Relaxed structures: Li2MgPb

In Li2MgPb, every Pb atom was replaced by Cd, In, Sn or Hg. Each began in the structure of Li2MgPb, and the atoms and the lattice relaxed within its symmetry.

Li2MgCd (Fm-3m), relaxed in PBE (VASP):
{"group": "Fm-3m", "cell": {"a": 6.693}, "sites": [["Cd", "4b", 0, 0, 0.5], ["Li", "8c", 0.25, 0.25, 0.25], ["Mg", "4a", 0, 0, 0]]}

Li2MgIn (Fm-3m), relaxed in PBE (VASP):
{"group": "Fm-3m", "cell": {"a": 6.712}, "sites": [["In", "4b", 0, 0, 0.5], ["Li", "8c", 0.25, 0.25, 0.25], ["Mg", "4a", 0, 0, 0]]}

Li2MgSn (Fm-3m), relaxed in PBE (VASP):
{"group": "Fm-3m", "cell": {"a": 6.681}, "sites": [["Li", "8c", 0.25, 0.25, 0.25], ["Mg", "4a", 0, 0, 0], ["Sn", "4b", 0, 0, 0.5]]}

Li2MgHg (Fm-3m), relaxed in PBE (VASP):
{"group": "Fm-3m", "cell": {"a": 6.603}, "sites": [["Hg", "4b", 0, 0, 0.5], ["Li", "8c", 0.25, 0.25, 0.25], ["Mg", "4a", 0, 0, 0]]}

Li2MgSn (Fm-3m), held on the lattice of Li2MgPb, relaxed in PBE (VASP):
{"group": "Fm-3m", "cell": {"a": 6.825}, "sites": [["Li", "8c", 0.25, 0.25, 0.25], ["Mg", "4a", 0, 0, 0], ["Sn", "4b", 0, 0, 0.5]]}
